Relaxed structures: HfZrS6

Sheets with different numbers of (001) layers were taken from layered HfZrS6, stacked as in the bulk. Indices refer to the conventional cell of the ordered crystal (Pm). Each sheet stands free in vacuum, and its atoms and in-plane lattice relaxed.

HfZrS6 (Pm), relaxed in PBE+D3(BJ) (GPAW):
{"group": "Pm", "cell": {"a": 5.061, "b": 3.593, "c": 8.884, "beta": 97.08}, "sites": [["Hf", "1a", 0.7163, 0, 0.3433], ["S", "1a", 0.1203, 0, 0.8361], ["S", "1a", 0.2374, 0, 0.4436], ["S", "1a", 0.5315, 0, 0.8311], ["S", "1b", 0.4677, 0.5, 0.1699], ["S", "1b", 0.7619, 0.5, 0.5541], ["S", "1b", 0.8812, 0.5, 0.165], ["Zr", "1b", 0.2837, 0.5, 0.6568]]}

A sheet of HfZrS6 (Pm), 1 layer, relaxed in PBE+D3(BJ) (GPAW):
8
Lattice="3.5928 0 0 0 5.0756 0 0 0 18.9118" pbc="T T F"
S 0.898 0.772 6.514
S 0.898 2.861 6.514
Zr 2.695 1.817 8.083
S 2.695 4.354 8.99
S 0.898 1.817 9.96
Hf 0.898 4.354 10.849
S 2.695 0.329 12.405
S 2.695 3.304 12.405

A sheet of HfZrS6 (Pm), 2 layers, relaxed in PBE+D3(BJ) (GPAW):
16
Lattice="3.5924 0 0 0 5.0674 0 0 0 27.7287" pbc="T T F"
S 0.898 0.776 6.501
S 0.898 2.865 6.502
Zr 2.694 1.82 8.07
S 2.694 4.355 8.977
S 0.898 1.819 9.948
Hf 0.898 4.354 10.836
S 2.694 0.318 12.407
S 2.694 3.287 12.366
S 0.898 1.876 15.329
S 0.898 3.963 15.371
Zr 2.694 2.9 16.912
S 2.694 0.367 17.819
S 0.898 2.899 18.79
Hf 0.898 0.366 19.679
S 2.694 1.417 21.235
S 2.694 4.383 21.235
